Relaxed structures: TeSe5

Films of TeSe5 with (100) faces were cut to different thicknesses. Each has the bulk's composition, and bare surfaces. Indices refer to the conventional cell of the ordered crystal (C2). The in-plane lattice was held at the bulk's, and all atoms relaxed.

The (100) surface of TeSe5 (C2), 21.0 Å film, relaxed in PBEsol (GPAW):
24
Lattice="7.0805 0 0 0 4.0547 0 0 0 32.4009" pbc="T T F"
Se 0.799 3.658 6.416
Se 4.909 1.459 7.042
Te 0.242 1.363 8.138
Se 3.744 2.911 8.435
Se 6.245 3.595 10.028
Se 2.694 1.464 10.09
Se 4.436 1.434 11.843
Se 0.853 3.504 11.817
Se 7 0.904 13.55
Te 3.462 3.154 13.587
Se 6.067 3.496 15.277
Se 2.507 1.441 15.374
Se 0.747 3.469 17.026
Se 4.267 1.468 17.124
Te 6.872 1.126 18.814
Se 3.334 2.932 18.851
Se 2.401 1.477 20.584
Se 5.898 3.461 20.558
Se 0.56 3.492 22.311
Se 4.089 1.568 22.373
Se 6.59 0.883 23.965
Te 3.012 3.39 24.263
Se 5.426 3.487 25.359
Se 2.455 1.63 25.985
